Sb2Ga2Al3As7 (R3m)

This crystal was derived from In2Ga2Al3As7 (R3m; itself made from AlAs by substitution) by replacing In by Sb.

r2SCAN: meta-GGA DFT (our DFT code), gave the structure
PBEsol: plane-wave DFT (our DFT code), relaxed for itself
PET-MAD-S 1.6: machine-learned potential, relaxed for itself

Computing times, on virtual CPUs of a shared AMD EPYC server
Method | k-points | One run
r2SCAN (our DFT code) | 9×9×9 | 4.2 min on 2 CPUs
r2SCAN (VASP) | 9×9×9 | not given
PBEsol (our DFT code) | 9×9×9 | 4.3 min on 2 CPUs
SCAN+rVV10 (VASP) | 9×9×9 | not given
r2SCAN+D3(BJ) (our DFT code) | 9×9×9 | 2.3 min on 2 CPUs
HSE06 (our DFT code) | 5×5×5 | 85 s on 8 CPUs
PET-MAD-S 1.6 | n/a | under 1 s on 1 CPU
One run is the wall time to compute the 14-atom cell from scratch, at fixed geometry with those k-points, plus any analysis of its bands, orbitals and charges, which differs between methods.

A machine-learned potential finds that this structure, once disturbed, distorts and gains at least 69 meV per atom. The density of states is a broadened average over interpolated bands, and can be 20% or more from the value at the Fermi level itself.

Property | Method and value
Formation energy (eV/atom) | r2SCAN gives −0.235, PBEsol gives −0.108, PET-MAD-S 1.6 gives −0.231
Volume per atom (Å³) | r2SCAN gives 25.81, PBEsol gives 25.41, PET-MAD-S 1.6 gives 25.74
Density of states within 0.4 eV of E_F (states/eV per atom) | r2SCAN gives 0.31, PBEsol gives 0.34

It has no band gap in r2SCAN.

At 0 K, PET-MAD-S 1.6 finds it unstable, with imaginary vibration at the zone centre (down to 28i cm⁻¹).

The crystal is trigonal (R3m). Its primitive cell in fractional coordinates:
a, b, c = 4.021, 4.021, 25.907 Å; α, β, γ = 94.45°, 94.45°, 60°
Al 0.0054 0.0054 0.0162
Al 0.8601 0.8601 0.5802
Al 0.4235 0.4235 0.2704
Ga 0.5692 0.5692 0.7075
Ga 0.7146 0.7146 0.1437
As 0.3291 0.3291 0.9872
As 0.6021 0.6021 0.8064
As 0.8929 0.8929 0.6788
As 0.184 0.184 0.5519
As 0.456 0.456 0.368
As 0.7472 0.7472 0.2415
As 0.0378 0.0378 0.1135
Sb 0.2873 0.2873 0.8618
Sb 0.141 0.141 0.4229